TiBiAl2O6 (R3)

This crystal was derived from TiBiFe2O6 (R3; itself made from BiFeO3 by substitution) by replacing Fe by Ru, then replacing Ru by Al.

Structure relaxed by PBE in the program Quantum ESPRESSO. Relaxed separately: the machine-learned potential MACE-MPA-0.

Computing times, on virtual CPUs of a shared server
Method | k-points | One run
PBE (Quantum ESPRESSO) | 7×7×7 | 3.6 min on 8 CPUs
r2SCAN (VASP) | 7×7×7 | not given
MACE-MPA-0 | n/a | under 1 s on 1 CPU
One run is the wall time to compute the 10-atom cell from scratch, at fixed geometry with those k-points, plus any analysis of its bands, orbitals and charges, which differs between methods.

The density of states is a broadened average over interpolated bands, and can be 20% or more from the value at the Fermi level itself. PBE often misses the gap of magnetic compounds like this one. The spins were started parallel, and another order may lie lower.

The crystal is trigonal (R3). Its primitive cell in POSCAR format:
TiBiAl2O6
1.0
2.6133 1.5088 4.4839
-2.6133 1.5088 4.4839
0 -3.0176 4.4839
O Ti Al Bi
6 1 2 1
Direct
0.0784 0.8425 0.4507
0.8425 0.4507 0.0784
0.4507 0.0784 0.8425
0.522 0.9351 0.3986
0.9351 0.3986 0.522
0.3986 0.522 0.9351
0.5099 0.5099 0.5099
0.2126 0.2126 0.2126
0.72 0.72 0.72
0.984 0.984 0.984

At 0 K, MACE-MPA-0 finds no imaginary vibration in a supercell of 80 atoms.

Property | PBE | MACE-MPA-0
Formation energy (eV/atom) | −2.354 | −2.544
Spin moment per atom (μB) | 0.10 | n/a
Volume per atom (Å³) | 10.61 | 10.72
Bulk modulus (GPa) | n/a | 148
Density of states within 0.4 eV of E_F (states/eV per atom) | 0.35 | n/a

It has no band gap in PBE, and the states at the Fermi level are mainly Ti d.